Relaxed structures: MgO

Films of MgO with (110) faces were cut to different thicknesses. Each has the bulk's composition, and bare surfaces. The in-plane lattice was held at the bulk's, and all atoms relaxed.

The (110) surface of MgO (Fm-3m), 4.5 Å film, relaxed in PBE (Quantum ESPRESSO):
6
Lattice="3.0093 0 0 0 4.2559 0 0 0 16.003" pbc="T T F"
O 1.505 0 6.54
Mg 1.505 2.128 6.6
Mg 0 0 8.002
O 0 2.128 8.002
Mg 1.505 2.128 9.403
O 1.505 0 9.463

The (110) surface of MgO (Fm-3m), 13.5 Å film, relaxed in PBE (Quantum ESPRESSO):
18
Lattice="3.0093 0 0 0 4.2559 0 0 0 25.0121" pbc="T T F"
O 1.505 0 6.535
Mg 1.505 2.128 6.623
Mg 0 0 7.911
O 0 2.128 7.97
O 1.505 0 9.504
Mg 1.505 2.128 9.524
Mg 0 0 10.991
O 0 2.128 10.999
O 1.505 0 12.506
Mg 1.505 2.128 12.506
Mg 0 0 14.021
O 0 2.128 14.013
O 1.505 0 15.508
Mg 1.505 2.128 15.488
O 0 2.128 17.042
Mg 0 0 17.101
Mg 1.505 2.128 18.389
O 1.505 0 18.477

The (110) surface of MgO (Fm-3m), 18.0 Å film, relaxed in PBE (Quantum ESPRESSO):
24
Lattice="3.0093 0 0 0 4.2559 0 0 0 29.5167" pbc="T T F"
O 1.505 0 6.531
Mg 1.505 2.128 6.619
Mg 0 0 7.906
O 0 2.128 7.966
O 1.505 0 9.5
Mg 1.505 2.128 9.521
Mg 0 0 10.984
O 0 2.128 10.995
O 1.505 0 12.502
Mg 1.505 2.128 12.507
Mg 0 0 14.003
O 0 2.128 14.006
O 1.505 0 15.511
Mg 1.505 2.128 15.514
Mg 0 0 17.01
O 0 2.128 17.014
O 1.505 0 18.522
Mg 1.505 2.128 18.532
Mg 0 0 19.996
O 0 2.128 20.017
O 1.505 0 21.551
Mg 1.505 2.128 21.611
Mg 0 0 22.897
O 0 2.128 22.986
